Relaxed structures: BaSrCu2O4

A uniaxial stress strained BaSrCu2O4 along [100]. Positive strain is tensile. Indices refer to the conventional cell of the ordered crystal (Amm2). The atoms and the rest of the lattice relaxed, so that the only stress is the imposed one.

BaSrCu2O4 (Amm2), -1.6% uniaxial strain along [100], relaxed in PBE (GPAW):
{"group": "Amm2", "cell": {"a": 3.995, "b": 3.848, "c": 16.566}, "sites": [["Ba", "2a", 0, 0, 0.3335], ["Cu", "2a", 0, 0, 0.0622], ["Cu", "2b", 0.5, 0, 0.9389], ["O", "2a", 0, 0, 0.1764], ["O", "2a", 0, 0, 0.9479], ["O", "2b", 0.5, 0, 0.0561], ["O", "2b", 0.5, 0, 0.8202], ["Sr", "2b", 0.5, 0, 0.6648]]}

BaSrCu2O4 (Amm2), -0.8% uniaxial strain along [100], relaxed in PBE (GPAW):
{"group": "Amm2", "cell": {"a": 4.027, "b": 3.844, "c": 16.515}, "sites": [["Ba", "2a", 0, 0, 0.3335], ["Cu", "2a", 0, 0, 0.0621], ["Cu", "2b", 0.5, 0, 0.939], ["O", "2a", 0, 0, 0.1763], ["O", "2a", 0, 0, 0.9477], ["O", "2b", 0.5, 0, 0.0562], ["O", "2b", 0.5, 0, 0.8205], ["Sr", "2b", 0.5, 0, 0.6646]]}

BaSrCu2O4 (Amm2), +0.8% uniaxial strain along [100], relaxed in PBE (GPAW):
{"group": "Amm2", "cell": {"a": 4.092, "b": 3.836, "c": 16.421}, "sites": [["Ba", "2a", 0, 0, 0.6663], ["Cu", "2a", 0, 0, 0.9381], ["Cu", "2b", 0.5, 0, 0.0608], ["O", "2a", 0, 0, 0.0526], ["O", "2a", 0, 0, 0.8238], ["O", "2b", 0.5, 0, 0.1792], ["O", "2b", 0.5, 0, 0.9435], ["Sr", "2b", 0.5, 0, 0.3358]]}

BaSrCu2O4 (Amm2), +1.6% uniaxial strain along [100], relaxed in PBE (GPAW):
{"group": "Amm2", "cell": {"a": 4.125, "b": 3.833, "c": 16.377}, "sites": [["Ba", "2a", 0, 0, 0.3338], ["Cu", "2a", 0, 0, 0.0618], ["Cu", "2b", 0.5, 0, 0.9393], ["O", "2a", 0, 0, 0.1761], ["O", "2a", 0, 0, 0.9473], ["O", "2b", 0.5, 0, 0.0566], ["O", "2b", 0.5, 0, 0.821], ["Sr", "2b", 0.5, 0, 0.6641]]}

BaSrCu2O4 (Amm2), +1.6% uniaxial strain along [100], other dimensions held, relaxed in PBE (GPAW):
{"group": "Amm2", "cell": {"a": 4.125, "b": 3.84, "c": 16.467}, "sites": [["Ba", "2a", 0, 0, 0.3338], ["Cu", "2a", 0, 0, 0.0617], ["Cu", "2b", 0.5, 0, 0.9394], ["O", "2a", 0, 0, 0.1758], ["O", "2a", 0, 0, 0.9476], ["O", "2b", 0.5, 0, 0.0564], ["O", "2b", 0.5, 0, 0.8214], ["Sr", "2b", 0.5, 0, 0.6639]]}
